RuPtAuCu (Pmm2)

RuPtAuCu was derived from CoPtAuCu (Pmm2; itself made from NiPt by substitution) by replacing Co by Ru.

We optimised the atoms and lattice with plane-wave PBE, keeping the symmetry. We then ran r2SCAN+rVV10 on the result. For comparison we relaxed it with the machine-learned potential PET-OMat-S.

Computing times, on virtual CPUs of a shared Intel Xeon (Granite Rapids) server
Method | k-points | One run
PBE | 14×11×7 | 95 s on 4 CPUs
r2SCAN+rVV10 | 14×11×7 | 2.9 min on 6 CPUs
PET-OMat-S | n/a | under 1 s on 1 CPU
One run is the wall time to compute the 4-atom cell from scratch, at fixed geometry with those k-points, plus any analysis of its bands, orbitals and charges, which differs between methods.

The density of states is a broadened average over interpolated bands, and can be 20% or more from the value at the Fermi level itself. The Fermi velocity is from interpolated bands, which at times puts it 10 to 20% too low. Bulk RuPtAuCu was computed with parallel spins. At its relaxed geometry under PBE, the lower of two antiparallel starts ends within 15 meV per magnetic atom, so the true order is left open.

The crystal is orthorhombic (Pmm2). Its primitive cell in extended XYZ format, in Å:
4
Lattice="2.7675 0 0 0 3.8515 0 0 0 5.6257" pbc="T T T"
Ru 1.384 1.926 1.535
Cu 1.384 1.926 4.206
Pt 0 0 2.761
Au 0 0 5.563

Property | PBE | PET-OMat-S | r2SCAN+rVV10
Formation energy (eV/atom) | 0.144 | 0.140 | n/a
Spin moment per atom (μB) | 0.17 | n/a | 0.38
Volume per atom (Å³) | 14.99 | 14.94 | n/a
Bulk modulus (GPa) | n/a | 182 | n/a
Density of states at E_F (states/eV per atom) | 1.08 | n/a | 0.83
Mean Fermi velocity (10⁵ m/s) | 2.4 | n/a | 3.4

It has no band gap in PBE, and the states at the Fermi level are mainly Ru d and Pt d. With 19×14×10 k-points in place of 14×11×7, PBE gives a spin moment per atom of 0.14 μB.

At 0 K, PET-OMat-S finds no imaginary vibration in a supercell of 64 atoms. In PBE it is unstable against its elements.